Relaxed structures: Rh2NiAl

Films of Rh2NiAl with (110) faces were cut to different thicknesses. Each has the bulk's composition, and bare surfaces. The in-plane lattice was held at the bulk's, and all atoms relaxed.

Rh2NiAl (Fm-3m), spin-polarized, relaxed in r2SCAN:
{"group": "Fm-3m", "cell": {"a": 5.907}, "sites": [["Al", "4b", 0, 0, 0.5], ["Ni", "4a", 0, 0, 0], ["Rh", "8c", 0.25, 0.25, 0.25]]}

The (110) surface of Rh2NiAl (Fm-3m), 4.2 Å film, spin-polarized, relaxed in r2SCAN:
8
Lattice="4.1771 0 0 0 5.9073 0 0 0 15.0794" pbc="T T F"
Al 2.089 0 6.453
Ni 2.089 2.954 6.53
Rh 0 1.495 6.573
Rh 0 4.412 6.573
Ni 0 0 8.549
Rh 2.089 1.458 8.507
Rh 2.089 4.449 8.507
Al 0 2.954 8.626

The (110) surface of Rh2NiAl (Fm-3m), 4.2 Å film, spin-polarized, relaxed in PBEsol:
8
Lattice="4.159 0 0 0 5.8817 0 0 0 15.0794" pbc="T T F"
Al 2.08 0 6.417
Ni 2.08 2.941 6.529
Rh 0 1.521 6.591
Rh 0 4.361 6.591
Rh 2.08 1.42 8.488
Rh 2.08 4.462 8.488
Ni 0 0 8.551
Al 0 2.941 8.662

The (110) surface of Rh2NiAl (Fm-3m), 6.2 Å film, spin-polarized, relaxed in r2SCAN:
12
Lattice="4.1771 0 0 0 5.9073 0 0 0 17.1588" pbc="T T F"
Al 2.089 0 6.49
Ni 2.089 2.954 6.47
Rh 0 1.49 6.569
Rh 0 4.417 6.569
Ni 0 0 8.579
Rh 2.089 1.487 8.579
Al 0 2.954 8.579
Rh 2.089 4.42 8.579
Rh 0 1.49 10.59
Rh 0 4.417 10.59
Al 2.089 0 10.668
Ni 2.089 2.954 10.689

The (110) surface of Rh2NiAl (Fm-3m), 6.2 Å film, spin-polarized, relaxed in PBEsol:
12
Lattice="4.159 0 0 0 5.8817 0 0 0 17.1588" pbc="T T F"
Al 2.08 0 6.494
Ni 2.08 2.941 6.456
Rh 0 1.514 6.602
Rh 0 4.367 6.602
Ni 0 0 8.579
Rh 2.08 1.491 8.579
Al 0 2.941 8.579
Rh 2.08 4.39 8.579
Rh 0 1.514 10.557
Rh 0 4.367 10.557
Al 2.08 0 10.664
Ni 2.08 2.941 10.703

The (110) surface of Rh2NiAl (Fm-3m), 8.3 Å film, spin-polarized, relaxed in r2SCAN:
16
Lattice="4.1771 0 0 0 5.9073 0 0 0 19.2382" pbc="T T F"
Al 2.089 0 6.47
Ni 2.089 2.954 6.471
Rh 0 1.498 6.565
Rh 0 4.409 6.565
Ni 0 0 8.548
Rh 2.089 1.488 8.578
Al 0 2.954 8.595
Rh 2.089 4.42 8.578
Al 2.089 0 10.643
Rh 0 1.466 10.66
Ni 2.089 2.954 10.69
Rh 0 4.441 10.66
Rh 2.089 1.456 12.674
Rh 2.089 4.451 12.674
Ni 0 0 12.767
Al 0 2.954 12.768

The (110) surface of Rh2NiAl (Fm-3m), 8.3 Å film, spin-polarized, relaxed in PBEsol:
16
Lattice="4.159 0 0 0 5.8817 0 0 0 19.2382" pbc="T T F"
Al 2.08 0 6.475
Ni 2.08 2.941 6.453
Rh 0 1.531 6.603
Rh 0 4.351 6.603
Ni 0 0 8.548
Rh 2.08 1.494 8.576
Al 0 2.941 8.643
Rh 2.08 4.388 8.576
Al 2.08 0 10.595
Rh 0 1.447 10.662
Ni 2.08 2.941 10.691
Rh 0 4.435 10.662
Rh 2.08 1.41 12.636
Rh 2.08 4.472 12.636
Ni 0 0 12.786
Al 0 2.941 12.763

The (110) surface of Rh2NiAl (Fm-3m), 10.4 Å film, spin-polarized, relaxed in r2SCAN:
20
Lattice="4.1771 0 0 0 5.9073 0 0 0 21.3175" pbc="T T F"
Al 2.089 0 6.462
Ni 2.089 2.954 6.47
Rh 0 1.497 6.561
Rh 0 4.41 6.561
Ni 0 0 8.543
Rh 2.089 1.48 8.576
Al 0 2.954 8.584
Rh 2.089 4.428 8.576
Al 2.089 0 10.659
Rh 0 1.471 10.659
Ni 2.089 2.954 10.659
Rh 0 4.436 10.659
Rh 2.089 1.48 12.741
Al 0 2.954 12.734
Rh 2.089 4.428 12.741
Ni 0 0 12.775
Rh 0 1.497 14.757
Ni 2.089 2.954 14.847
Rh 0 4.41 14.757
Al 2.089 0 14.855

The (110) surface of Rh2NiAl (Fm-3m), 10.4 Å film, spin-polarized, relaxed in PBEsol:
20
Lattice="4.159 0 0 0 5.8817 0 0 0 21.3175" pbc="T T F"
Al 2.08 0 6.474
Ni 2.08 2.941 6.47
Rh 0 1.526 6.597
Rh 0 4.355 6.597
Ni 0 0 8.54
Rh 2.08 1.478 8.584
Al 0 2.941 8.625
Rh 2.08 4.404 8.584
Al 2.08 0 10.659
Rh 0 1.449 10.659
Ni 2.08 2.941 10.659
Rh 0 4.433 10.659
Rh 2.08 1.478 12.733
Al 0 2.941 12.692
Rh 2.08 4.404 12.733
Ni 0 0 12.778
Rh 0 1.526 14.72
Rh 0 4.355 14.72
Al 2.08 0 14.844
Ni 2.08 2.941 14.848
